Relaxed structures: BaPtSi

Films of BaPtSi with (001) faces were cut to different thicknesses. Each has the bulk's composition, and bare surfaces. Indices refer to the conventional cell of the ordered crystal (P213). The in-plane lattice was held at the bulk's, and all atoms relaxed.

BaPtSi (P213), relaxed in PBEsol (Quantum ESPRESSO):
{"group": "P2_13", "cell": {"a": 6.618}, "sites": [["Ba", "4a", 0.1145, 0.3855, 0.6145], ["Pt", "4a", 0.1569, 0.1569, 0.1569], ["Si", "4a", 0.0965, 0.9035, 0.4035]]}

The (001) surface of BaPtSi (P213), 6.6 Å film, relaxed in PBEsol (Quantum ESPRESSO):
12
Lattice="6.6178 0 0 0 6.6178 0 0 0 18.3982" pbc="T T F"
Ba 2.631 5.961 6.633
Pt 1.189 2.039 6.765
Si 5.999 0.64 7.039
Si 2.787 2.761 8.231
Ba 5.892 4.063 8.168
Pt 4.356 1.079 8.597
Pt 2.262 4.388 9.801
Ba 0.726 0.754 10.23
Si 3.831 6.07 10.167
Si 0.619 3.949 11.36
Pt 5.429 5.348 11.633
Ba 3.986 2.652 11.765

The (001) surface of BaPtSi (P213), 9.9 Å film, relaxed in PBEsol (Quantum ESPRESSO):
18
Lattice="6.6178 0 0 0 6.6178 0 0 0 21.7145" pbc="T T F"
Ba 2.579 5.911 6.6
Pt 1.151 2.013 6.746
Si 5.93 0.654 6.999
Ba 5.879 4.059 8.235
Si 2.724 2.752 8.253
Pt 4.288 1.026 8.575
Pt 2.222 4.381 9.858
Ba 0.75 0.776 10.123
Si 3.893 5.999 10.223
Si 0.584 3.928 11.492
Ba 4.059 2.533 11.592
Pt 5.531 5.545 11.857
Pt 0.979 2.283 13.14
Si 6.033 0.557 13.461
Ba 2.57 5.867 13.48
Si 2.621 2.655 14.716
Pt 4.46 1.296 14.968
Ba 5.887 4.015 15.114

The (001) surface of BaPtSi (P213), 13.3 Å film, relaxed in PBEsol (Quantum ESPRESSO):
24
Lattice="6.6178 0 0 0 6.6178 0 0 0 25.0309" pbc="T T F"
Ba 2.612 5.909 6.614
Pt 1.173 1.998 6.757
Si 5.947 0.641 6.992
Ba 5.907 4.055 8.247
Si 2.748 2.748 8.26
Pt 4.321 1.032 8.584
Pt 2.254 4.401 9.838
Ba 0.768 0.79 10.122
Si 3.929 6.007 10.229
Si 0.628 3.955 11.499
Ba 4.074 2.567 11.616
Pt 5.577 5.603 11.876
Pt 1.041 2.294 13.154
Ba 2.544 5.876 13.414
Si 5.989 0.646 13.532
Si 2.689 2.698 14.802
Ba 5.85 4.099 14.909
Pt 4.363 1.092 15.193
Pt 2.297 4.341 16.447
Ba 0.711 0.746 16.784
Si 3.869 6.057 16.771
Si 0.671 3.95 18.039
Pt 5.445 5.307 18.274
Ba 4.006 2.6 18.417
